Relaxed structures: Ti2CN

The amount of O in Ti2CN was varied, by putting it in place of one C atom in cells of 32 and 16 atoms. In each cell the atoms and the lattice relaxed.

Ti2CN (Pmm2), relaxed in r2SCAN (VASP):
{"group": "Pmm2", "cell": {"a": 2.681, "b": 2.974, "c": 5.146}, "sites": [["C", "1a", 0, 0, 0.0023], ["N", "1b", 0, 0.5, 0.4978], ["Ti", "1c", 0.5, 0, 0.3337], ["Ti", "1d", 0.5, 0.5, 0.8329]]}

Ti2CN (Pmm2), relaxed in PBEsol (VASP):
{"group": "Pmm2", "cell": {"a": 2.666, "b": 2.947, "c": 5.1}, "sites": [["C", "1a", 0, 0, 0.0024], ["N", "1b", 0, 0.5, 0.4976], ["Ti", "1c", 0.5, 0, 0.3351], ["Ti", "1d", 0.5, 0.5, 0.8316]]}

O substituting for C in Ti2CN (Pmm2), 12.5% O, relaxed in r2SCAN (VASP):
{"group": "Fmm2", "cell": {"a": 10.758, "b": 11.835, "c": 10.255}, "sites": [["C", "4a", 0, 0, 0.5009], ["C", "8b", 0.25, 0.25, 0.4971], ["C", "8c", 0, 0.2485, 0.0036], ["C", "8d", 0.2458, 0, 0.0019], ["N", "8c", 0, 0.1228, 0.751], ["N", "8c", 0, 0.1262, 0.2467], ["N", "16e", 0.2499, 0.1236, 0.7496], ["O", "4a", 0, 0, 0.0009], ["Ti", "8d", 0.1229, 0, 0.6673], ["Ti", "8d", 0.1301, 0, 0.1686], ["Ti", "16e", 0.1231, 0.1255, 0.4152], ["Ti", "16e", 0.1242, 0.25, 0.6667], ["Ti", "16e", 0.1291, 0.1263, 0.9167]]}

O substituting for C in Ti2CN (Pmm2), 12.5% O, relaxed in PBEsol (VASP):
{"group": "Fmm2", "cell": {"a": 10.703, "b": 11.721, "c": 10.159}, "sites": [["C", "4a", 0, 0, 0.501], ["C", "8b", 0.25, 0.25, 0.4982], ["C", "8c", 0, 0.2481, 0.0029], ["C", "8d", 0.247, 0, 0.002], ["N", "8c", 0, 0.1231, 0.7508], ["N", "8c", 0, 0.1257, 0.2463], ["N", "16e", 0.2499, 0.1239, 0.7498], ["O", "4a", 0, 0, 0.0007], ["Ti", "8d", 0.1233, 0, 0.6678], ["Ti", "8d", 0.1291, 0, 0.1687], ["Ti", "16e", 0.1237, 0.1255, 0.4147], ["Ti", "16e", 0.1244, 0.2496, 0.6673], ["Ti", "16e", 0.1281, 0.1256, 0.9162]]}

O substituting for C in Ti2CN (Pmm2), 25% O, relaxed in r2SCAN (VASP):
{"group": "Fmm2", "cell": {"a": 5.892, "b": 10.787, "c": 10.222}, "sites": [["C", "4a", 0, 0, 0.4947], ["C", "8c", 0, 0.2447, 0.001], ["N", "8b", 0.25, 0.25, 0.25], ["N", "8d", 0.246, 0, 0.2513], ["O", "4a", 0, 0, 0.9988], ["Ti", "8c", 0, 0.1217, 0.3338], ["Ti", "8c", 0, 0.1299, 0.8294], ["Ti", "16e", 0.2431, 0.1271, 0.5855]]}

O substituting for C in Ti2CN (Pmm2), 25% O, relaxed in PBEsol (VASP):
{"group": "Fmm2", "cell": {"a": 5.83, "b": 10.735, "c": 10.12}, "sites": [["C", "4a", 0, 0, 0.4963], ["C", "8c", 0, 0.2462, 0.0005], ["N", "8b", 0.25, 0.25, 0.2494], ["N", "8d", 0.2474, 0, 0.2515], ["O", "4a", 0, 0, 0.9992], ["Ti", "8c", 0, 0.1224, 0.333], ["Ti", "8c", 0, 0.129, 0.8306], ["Ti", "16e", 0.2463, 0.1267, 0.5852]]}
